Relaxed structures: Lu

Films of Lu with (10-10) faces were cut to different thicknesses. Each has the bulk's composition, and bare surfaces. The in-plane lattice was held at the bulk's, and all atoms relaxed.

The (10-10) surface of Lu (P63/mmc), 9.1 Å film, relaxed in PBE (VASP):
6
Lattice="3.5125 0 0 0 5.4622 0 0 0 20.095" pbc="T T F"
Lu 1.756 4.097 6.597
Lu 0 1.366 7.641
Lu 0 4.097 9.502
Lu 1.756 1.366 10.593
Lu 1.756 4.097 12.454
Lu 0 1.366 13.498

The (10-10) surface of Lu (P63/mmc), 12.2 Å film, relaxed in PBE (VASP):
8
Lattice="3.5125 0 0 0 5.4622 0 0 0 23.1357" pbc="T T F"
Lu 1.756 4.097 6.581
Lu 0 1.366 7.639
Lu 0 4.097 9.496
Lu 1.756 1.366 10.548
Lu 1.756 4.097 12.588
Lu 0 1.366 13.64
Lu 0 4.097 15.497
Lu 1.756 1.366 16.555

The (10-10) surface of Lu (P63/mmc), 15.2 Å film, relaxed in PBE (VASP):
10
Lattice="3.5125 0 0 0 5.4622 0 0 0 26.1764" pbc="T T F"
Lu 1.756 4.097 6.593
Lu 0 1.366 7.64
Lu 0 4.097 9.506
Lu 1.756 1.366 10.556
Lu 1.756 4.097 12.591
Lu 0 1.366 13.585
Lu 0 4.097 15.62
Lu 1.756 1.366 16.671
Lu 1.756 4.097 18.537
Lu 0 1.366 19.583

The (10-10) surface of Lu (P63/mmc), 18.2 Å film, relaxed in PBE (VASP):
12
Lattice="3.5125 0 0 0 5.4622 0 0 0 29.2171" pbc="T T F"
Lu 1.756 4.097 6.589
Lu 0 1.366 7.64
Lu 0 4.097 9.506
Lu 1.756 1.366 10.556
Lu 1.756 4.097 12.592
Lu 0 1.366 13.601
Lu 0 4.097 15.616
Lu 1.756 1.366 16.625
Lu 1.756 4.097 18.661
Lu 0 1.366 19.711
Lu 0 4.097 21.577
Lu 1.756 1.366 22.628
